Relaxed structures: MgEu

A uniaxial stress strained MgEu along [001]. Positive strain is tensile. The atoms and the rest of the lattice relaxed, so that the only stress is the imposed one.

MgEu (Pm-3m), spin-polarized, relaxed in PBE (VASP):
{"group": "Pm-3m", "cell": {"a": 3.999}, "sites": [["Eu", "1b", 0.5, 0.5, 0.5], ["Mg", "1a", 0, 0, 0]]}

MgEu (Pm-3m), -1% uniaxial strain along [001], spin-polarized, relaxed in PBE (VASP):
{"group": "P4/mmm", "cell": {"a": 4.014, "c": 3.96}, "sites": [["Eu", "1d", 0.5, 0.5, 0.5], ["Mg", "1a", 0, 0, 0]]}

MgEu (Pm-3m), -2% uniaxial strain along [001], spin-polarized, relaxed in PBE (VASP):
{"group": "P4/mmm", "cell": {"a": 4.028, "c": 3.92}, "sites": [["Eu", "1d", 0.5, 0.5, 0.5], ["Mg", "1a", 0, 0, 0]]}

MgEu (Pm-3m), -3% uniaxial strain along [001], spin-polarized, relaxed in PBE (VASP):
{"group": "P4/mmm", "cell": {"a": 4.043, "c": 3.88}, "sites": [["Eu", "1d", 0.5, 0.5, 0.5], ["Mg", "1a", 0, 0, 0]]}

MgEu (Pm-3m), -3% uniaxial strain along [001], other dimensions held, spin-polarized, relaxed in PBE (VASP):
{"group": "P4/mmm", "cell": {"a": 4.0, "c": 3.88}, "sites": [["Eu", "1d", 0.5, 0.5, 0.5], ["Mg", "1a", 0, 0, 0]]}
